Trigonal TaHfS2Se2 from first principles

This crystal was modelled from TaMoS2Se2 (P3m1; itself made from MoS2 by substitution) by replacing Mo by Hf.

PBE+D3(BJ): plane-wave DFT (VASP), gave the structure

Computing times, on virtual CPUs of a shared server
Method | k-points | One run
PBE+D3(BJ) (VASP) | 13×13×3 | 2.7 min on 1 CPU
One run is the wall time to compute the 6-atom cell from scratch, at fixed geometry with those k-points, plus any analysis of its bands, orbitals and charges, which differs between methods.

The density of states is a broadened average over interpolated bands, and can be 20% or more from the value at the Fermi level itself. The formation energy's elemental references include the S8 molecule.

Trigonal, P3m1 (No. 156), with a = 3.462 Å, c = 12.334 Å
S 1b (1/3, 2/3, 0.8873), 1a (0, 0, 0.1171)
Se 1b (1/3, 2/3, 0.6205), 1a (0, 0, 0.3749)
Hf 1a (0, 0, 0.7634)
Ta 1b (1/3, 2/3, 0.2368)

Property | PBE+D3(BJ)
Formation energy (eV/atom) | −1.130
Volume per atom (Å³) | 21.33
Density of states at E_F (states/eV per atom) | 0.44

It has no band gap in PBE+D3(BJ), and the states at the Fermi level are mainly Ta d.